Computed properties of CuZn3O4 (Imm2)

CuZn3O4 was derived from MgZn3O4 (Imm2; itself made from ZnO by substitution) by replacing Mg by Cu.

How was it computed?
Structure relaxed by PBEsol in the program VASP. Relaxed separately: the machine-learned potential SevenNet-0.

Computing times, on virtual CPUs of a shared server
Method | k-points | One run
PBEsol (VASP) | 12×12×12 | 3.2 min on 12 CPUs
SevenNet-0 | n/a | under 1 s on 1 CPU
One run is the wall time to compute the 8-atom cell from scratch, at fixed geometry with those k-points, plus any analysis of its bands, orbitals and charges, which differs between methods.

The density of states is a broadened average over interpolated bands, and can be 20% or more from the value at the Fermi level itself. The orbitals' densities at the program's own Fermi level add up to more than the PBEsol density of states. Two such values in three are over 10% too low, and some by half. PBEsol often misses the gap of magnetic compounds like this one. The spins were started parallel, and another order may lie lower.

Where are the atoms?
data_CuZn3O4
_symmetry_space_group_name_H-M 'Imm2'
_symmetry_Int_Tables_number 44
_cell_length_a 3.421
_cell_length_b 8.639
_cell_length_c 6.074
_cell_angle_alpha 90
_cell_angle_beta 90
_cell_angle_gamma 90
loop_
_atom_site_label
_atom_site_fract_x
_atom_site_fract_y
_atom_site_fract_z
O1 0 0 0.1523
O2 0 0.2657 0.8365
O3 0 0.5 0.174
Cu1 0.5 0 0.337
Zn1 0 0.2462 0.1654
Zn2 0 0 0.8329

What is known of its stability?
At 0 K, SevenNet-0 finds no imaginary vibration in a supercell of 64 atoms.

What does the calculation predict?
Property | PBEsol | SevenNet-0
Formation energy (eV/atom) | −1.161 | −1.127
Spin moment per atom (μB) | 0.13 | n/a
Volume per atom (Å³) | 11.22 | 11.71
Bulk modulus (GPa) | n/a | 113
Density of states at E_F (states/eV per atom) | 0.14 | n/a

It has no band gap in PBEsol, and the states at the Fermi level are mainly Cu d and O p.